Relaxed structures: TiZn

The crystal structure of TiZn was changed from CsCl type to P-6m2 or CuPt type. The composition was held, and the atoms and the lattice relaxed within each structure's symmetry.

TiZn (P-6m2), relaxed in PBEsol (VASP):
{"group": "P-6m2", "cell": {"a": 2.703, "c": 4.741}, "sites": [["Ti", "1f", "2/3", "1/3", 0.5], ["Zn", "1c", "1/3", "2/3", 0]]}

TiZn (R-3m), relaxed in PBEsol (VASP):
{"group": "R-3m", "cell": {"a": 2.732, "c": 14.06}, "sites": [["Ti", "3a", 0, 0, 0], ["Zn", "3b", 0, 0, 0.5]]}
